Relaxed structures: BaGa2Te4

In BaGa2Te4, a fraction x of the Te atoms was replaced by Se. Every composition used one cell of 14 atoms with 8 of these sites, and the atoms and the lattice relaxed.

BaGa2Te4 (Cccm), relaxed in BEEF-vdW (VASP):
{"group": "Cccm", "cell": {"a": 6.88, "b": 12.297, "c": 12.372}, "sites": [["Ba", "4a", 0, 0, 0.25], ["Ga", "8l", 0.0008, 0.2574, 0.5], ["Te", "8k", 0.25, 0.25, 0.3328], ["Te", "8l", 0.2387, 0.0825, 0]]}

BaGa2Te4 (Cccm), relaxed in LDA (GPAW):
{"group": "Cccm", "cell": {"a": 6.6, "b": 11.744, "c": 11.794}, "sites": [["Ba", "4a", 0, 0, 0.25], ["Ga", "8l", 0.0006, 0.2546, 0.5], ["Te", "8k", 0.25, 0.25, 0.3273], ["Te", "8l", 0.2444, 0.077, 0]]}

BaGa2Te4 (Cccm), relaxed in r2SCAN+D4 (our DFT code):
{"group": "Cccm", "cell": {"a": 6.754, "b": 12.063, "c": 12.114}, "sites": [["Ba", "4a", 0, 0, 0.25], ["Ga", "8l", 0.0007, 0.2556, 0.5], ["Te", "8k", 0.25, 0.25, 0.3323], ["Te", "8l", 0.2422, 0.0822, 0]]}

BaGa2Te4 (Cccm), relaxed in HISS (our DFT code):
{"group": "Cccm", "cell": {"a": 6.763, "b": 12.111, "c": 12.173}, "sites": [["Ba", "4a", 0, 0, 0.25], ["Ga", "8l", 0.001, 0.2574, 0.5], ["Te", "8k", 0.25, 0.25, 0.335], ["Te", "8l", 0.2385, 0.085, 0]]}

BaGa2Te4 (Cccm), relaxed in vdW-DF-cx (SIESTA):
{"group": "Cccm", "cell": {"a": 6.743, "b": 11.919, "c": 11.956}, "sites": [["Ba", "4a", 0, 0, 0.25], ["Ga", "8l", 0.0009, 0.2551, 0.5], ["Te", "8k", 0.25, 0.25, 0.3257], ["Te", "8l", 0.2434, 0.0758, 0]]}

Ba2Ga4Te5Se3 (Pm), relaxed in PBEsol (our DFT code):
{"group": "Pm", "cell": {"a": 6.534, "b": 11.724, "c": 6.545, "beta": 117.42}, "sites": [["Ba", "2c", 0.0138, 0.2499, 0.9939], ["Ga", "1a", 0.2422, 0, 0.5211], ["Ga", "1a", 0.7367, 0, 0.4993], ["Ga", "1b", 0.2536, 0.5, 0.5107], ["Ga", "1b", 0.7629, 0.5, 0.4847], ["Se", "1a", 0.1282, 0, 0.8253], ["Se", "2c", 0.0065, 0.3402, 0.4945], ["Te", "1a", 0.8322, 0, 0.1551], ["Te", "1b", 0.3384, 0.5, 0.1516], ["Te", "1b", 0.6793, 0.5, 0.844], ["Te", "2c", 0.493, 0.1748, 0.5157]]}

Ba2Ga4Te5Se3 (Pm), relaxed in r2SCAN (our DFT code):
{"group": "Pm", "cell": {"a": 6.612, "b": 11.958, "c": 6.696, "beta": 117.28}, "sites": [["Ba", "2c", 0.0134, 0.2498, 0.9938], ["Ga", "1a", 0.2435, 0, 0.5212], ["Ga", "1a", 0.7387, 0, 0.4981], ["Ga", "1b", 0.2519, 0.5, 0.5121], ["Ga", "1b", 0.7621, 0.5, 0.4855], ["Se", "1a", 0.1254, 0, 0.8147], ["Se", "2c", 0.0052, 0.3447, 0.4958], ["Te", "1a", 0.8379, 0, 0.1645], ["Te", "1b", 0.3405, 0.5, 0.1634], ["Te", "1b", 0.6746, 0.5, 0.8342], ["Te", "2c", 0.4941, 0.1699, 0.5136]]}

Ba2Ga4Te5Se3 (Pm), relaxed in BEEF-vdW (VASP):
{"group": "Pm", "cell": {"a": 6.706, "b": 12.101, "c": 6.783, "beta": 117.34}, "sites": [["Ba", "2c", 0.0139, 0.2496, 0.9935], ["Ga", "1a", 0.2436, 0, 0.5218], ["Ga", "1a", 0.7364, 0, 0.4952], ["Ga", "1b", 0.2528, 0.5, 0.5134], ["Ga", "1b", 0.7621, 0.5, 0.4858], ["Se", "1a", 0.1241, 0, 0.8158], ["Se", "2c", 0.0056, 0.3437, 0.4964], ["Te", "1a", 0.838, 0, 0.1623], ["Te", "1b", 0.3392, 0.5, 0.1622], ["Te", "1b", 0.6769, 0.5, 0.837], ["Te", "2c", 0.4938, 0.171, 0.5134]]}

Ba2Ga4Te3Se5 (Pm), relaxed in PBEsol (our DFT code):
{"group": "Pm", "cell": {"a": 6.426, "b": 11.478, "c": 6.451, "beta": 116.68}, "sites": [["Ba", "2c", 0.9838, 0.2491, 0.998], ["Ga", "1a", 0.2687, 0, 0.5249], ["Ga", "1a", 0.7619, 0, 0.4927], ["Ga", "1b", 0.2435, 0.5, 0.5148], ["Ga", "1b", 0.7444, 0.5, 0.4835], ["Se", "1a", 0.6725, 0, 0.8246], ["Se", "1b", 0.1273, 0.5, 0.8223], ["Se", "1b", 0.8593, 0.5, 0.1757], ["Se", "2c", 0.0154, 0.1616, 0.5126], ["Te", "1a", 0.3403, 0, 0.1525], ["Te", "2c", 0.4919, 0.3231, 0.494]]}

Ba2Ga4Te3Se5 (Pm), relaxed in r2SCAN (our DFT code):
{"group": "Pm", "cell": {"a": 6.491, "b": 11.734, "c": 6.571, "beta": 116.65}, "sites": [["Ba", "2c", 0.9843, 0.2493, 0.9983], ["Ga", "1a", 0.2678, 0, 0.525], ["Ga", "1a", 0.7614, 0, 0.4925], ["Ga", "1b", 0.2429, 0.5, 0.5144], ["Ga", "1b", 0.746, 0.5, 0.4836], ["Se", "1a", 0.6691, 0, 0.8156], ["Se", "1b", 0.1258, 0.5, 0.8143], ["Se", "1b", 0.8619, 0.5, 0.1832], ["Se", "2c", 0.0143, 0.1569, 0.512], ["Te", "1a", 0.3421, 0, 0.1612], ["Te", "2c", 0.4929, 0.3283, 0.4948]]}

Ba2Ga4Te3Se5 (Pm), relaxed in BEEF-vdW (VASP):
{"group": "Pm", "cell": {"a": 6.584, "b": 11.891, "c": 6.657, "beta": 116.72}, "sites": [["Ba", "2c", 0.9839, 0.2495, 0.9985], ["Ga", "1a", 0.2681, 0, 0.5254], ["Ga", "1a", 0.761, 0, 0.4915], ["Ga", "1b", 0.2442, 0.5, 0.5155], ["Ga", "1b", 0.7452, 0.5, 0.4822], ["Se", "1a", 0.6712, 0, 0.8177], ["Se", "1b", 0.1254, 0.5, 0.8155], ["Se", "1b", 0.8623, 0.5, 0.1816], ["Se", "2c", 0.0143, 0.1577, 0.5123], ["Te", "1a", 0.3403, 0, 0.1599], ["Te", "2c", 0.493, 0.3275, 0.4946]]}

Ba2Ga4Te3Se5 (Pm), relaxed in LDA (GPAW):
{"group": "Pm", "cell": {"a": 6.365, "b": 11.335, "c": 6.371, "beta": 116.7}, "sites": [["Ba", "2c", 0.9833, 0.249, 0.9979], ["Ga", "1a", 0.2688, 0, 0.5235], ["Ga", "1a", 0.7615, 0, 0.4928], ["Ga", "1b", 0.2437, 0.5, 0.5137], ["Ga", "1b", 0.7442, 0.5, 0.485], ["Se", "1a", 0.673, 0, 0.8286], ["Se", "1b", 0.1304, 0.5, 0.8262], ["Se", "1b", 0.8562, 0.5, 0.1723], ["Se", "2c", 0.0156, 0.1633, 0.5125], ["Te", "1a", 0.3411, 0, 0.1497], ["Te", "2c", 0.4917, 0.3219, 0.4938]]}

Ba2Ga4Te3Se5 (Pm), relaxed in r2SCAN+D4 (our DFT code):
{"group": "Pm", "cell": {"a": 6.465, "b": 11.638, "c": 6.522, "beta": 116.74}, "sites": [["Ba", "2c", 0.9838, 0.2493, 0.9985], ["Ga", "1a", 0.2677, 0, 0.5246], ["Ga", "1a", 0.7614, 0, 0.4929], ["Ga", "1b", 0.2427, 0.5, 0.5134], ["Ga", "1b", 0.7466, 0.5, 0.4848], ["Se", "1a", 0.6697, 0, 0.8185], ["Se", "1b", 0.1288, 0.5, 0.8173], ["Se", "1b", 0.8591, 0.5, 0.1804], ["Se", "2c", 0.0143, 0.1582, 0.5122], ["Te", "1a", 0.3418, 0, 0.1583], ["Te", "2c", 0.4929, 0.3269, 0.4944]]}

Ba2Ga4Te3Se5 (Pm), relaxed in HISS (our DFT code):
{"group": "Pm", "cell": {"a": 6.468, "b": 11.683, "c": 6.548, "beta": 116.6}, "sites": [["Ba", "2c", 0.9847, 0.2492, 0.9983], ["Ga", "1a", 0.2684, 0, 0.5266], ["Ga", "1a", 0.761, 0, 0.491], ["Ga", "1b", 0.2436, 0.5, 0.5165], ["Ga", "1b", 0.7446, 0.5, 0.4813], ["Se", "1a", 0.6686, 0, 0.8127], ["Se", "1b", 0.1221, 0.5, 0.8116], ["Se", "1b", 0.8651, 0.5, 0.1857], ["Se", "2c", 0.0146, 0.1559, 0.512], ["Te", "1a", 0.3424, 0, 0.1638], ["Te", "2c", 0.4927, 0.3292, 0.4951]]}

Ba2Ga4Te3Se5 (Pm), relaxed in vdW-DF-cx (SIESTA):
{"group": "Pm", "cell": {"a": 6.481, "b": 11.515, "c": 6.506, "beta": 117.07}, "sites": [["Ba", "2c", 0.998, 0.2494, 0.9819], ["Ga", "1a", 0.49, 0, 0.76], ["Ga", "1a", 0.527, 0, 0.2695], ["Ga", "1b", 0.4821, 0.5, 0.744], ["Ga", "1b", 0.5174, 0.5, 0.2467], ["Se", "1a", 0.8298, 0, 0.6772], ["Se", "1b", 0.1721, 0.5, 0.8578], ["Se", "1b", 0.827, 0.5, 0.1306], ["Se", "2c", 0.5129, 0.1638, 0.0149], ["Te", "1a", 0.1484, 0, 0.3357], ["Te", "2c", 0.4921, 0.321, 0.4924]]}

Ba2Ga4TeSe7 (Pm), relaxed in PBEsol (our DFT code):
{"group": "Pm", "cell": {"a": 6.301, "b": 11.368, "c": 6.425, "beta": 118.67}, "sites": [["Ba", "2c", 0.0173, 0.2456, 0.0037], ["Ga", "1a", 0.2689, 0, 0.5174], ["Ga", "1a", 0.7496, 0, 0.486], ["Ga", "1b", 0.2318, 0.5, 0.5029], ["Ga", "1b", 0.731, 0.5, 0.4785], ["Se", "1a", 0.1583, 0, 0.8279], ["Se", "1a", 0.8611, 0, 0.1755], ["Se", "1b", 0.3142, 0.5, 0.1667], ["Se", "2c", 0.5106, 0.1633, 0.5048], ["Se", "2c", 0.981, 0.3348, 0.4868], ["Te", "1b", 0.6673, 0.5, 0.8544]]}

Ba2Ga4TeSe7 (Pm), relaxed in r2SCAN (our DFT code):
{"group": "Pm", "cell": {"a": 6.357, "b": 11.56, "c": 6.548, "beta": 118.37}, "sites": [["Ba", "2c", 0.0173, 0.2455, 0.0036], ["Ga", "1a", 0.2672, 0, 0.5166], ["Ga", "1a", 0.7486, 0, 0.4859], ["Ga", "1b", 0.233, 0.5, 0.5035], ["Ga", "1b", 0.7325, 0.5, 0.4786], ["Se", "1a", 0.153, 0, 0.8186], ["Se", "1a", 0.8637, 0, 0.184], ["Se", "1b", 0.3199, 0.5, 0.1771], ["Se", "2c", 0.509, 0.1593, 0.5041], ["Se", "2c", 0.9827, 0.3387, 0.4876], ["Te", "1b", 0.6642, 0.5, 0.8452]]}

Ba2Ga4TeSe7 (Pm), relaxed in BEEF-vdW (VASP):
{"group": "Pm", "cell": {"a": 6.451, "b": 11.714, "c": 6.635, "beta": 118.35}, "sites": [["Ba", "2c", 0.0174, 0.2456, 0.0037], ["Ga", "1a", 0.2683, 0, 0.5185], ["Ga", "1a", 0.7483, 0, 0.4855], ["Ga", "1b", 0.2333, 0.5, 0.5041], ["Ga", "1b", 0.7315, 0.5, 0.477], ["Se", "1a", 0.1525, 0, 0.8205], ["Se", "1a", 0.8652, 0, 0.1837], ["Se", "1b", 0.3177, 0.5, 0.1746], ["Se", "2c", 0.5092, 0.16, 0.5046], ["Se", "2c", 0.9823, 0.3381, 0.487], ["Te", "1b", 0.6652, 0.5, 0.8454]]}

BaGa2Se4 (Cccm), relaxed in HSE06 (our DFT code):
{"group": "Cccm", "cell": {"a": 6.312, "b": 11.42, "c": 11.485}, "sites": [["Ba", "4a", 0, 0, 0.25], ["Ga", "8l", 0.0009, 0.2589, 0.5], ["Se", "8k", 0.25, 0.25, 0.3394], ["Se", "8l", 0.2362, 0.0894, 0]]}

BaGa2Se4 (Cccm), relaxed in BEEF-vdW (VASP):
{"group": "Cccm", "cell": {"a": 6.394, "b": 11.555, "c": 11.619}, "sites": [["Ba", "4a", 0, 0, 0.25], ["Ga", "8l", 0.0009, 0.2585, 0.5], ["Se", "8k", 0.25, 0.25, 0.3384], ["Se", "8l", 0.2371, 0.0884, 0]]}

BaGa2Se4 (Cccm), relaxed in LDA (GPAW):
{"group": "Cccm", "cell": {"a": 6.196, "b": 11.055, "c": 11.123}, "sites": [["Ba", "4a", 0, 0, 0.25], ["Ga", "8l", 0.0008, 0.2576, 0.5], ["Se", "8k", 0.25, 0.25, 0.3331], ["Se", "8l", 0.2396, 0.0828, 0]]}

BaGa2Se4 (Cccm), relaxed in r2SCAN+D4 (our DFT code):
{"group": "Cccm", "cell": {"a": 6.275, "b": 11.314, "c": 11.368}, "sites": [["Ba", "4a", 0, 0, 0.25], ["Ga", "8l", 0.0008, 0.2576, 0.5], ["Se", "8k", 0.25, 0.25, 0.3376], ["Se", "8l", 0.2396, 0.0875, 0]]}

BaGa2Se4 (Cccm), relaxed in vdW-DF-cx (SIESTA):
{"group": "Cccm", "cell": {"a": 6.331, "b": 11.226, "c": 11.292}, "sites": [["Ba", "4a", 0, 0, 0.25], ["Ga", "8l", 0.0011, 0.2593, 0.5], ["Se", "8k", 0.25, 0.25, 0.3327], ["Se", "8l", 0.2372, 0.0829, 0]]}
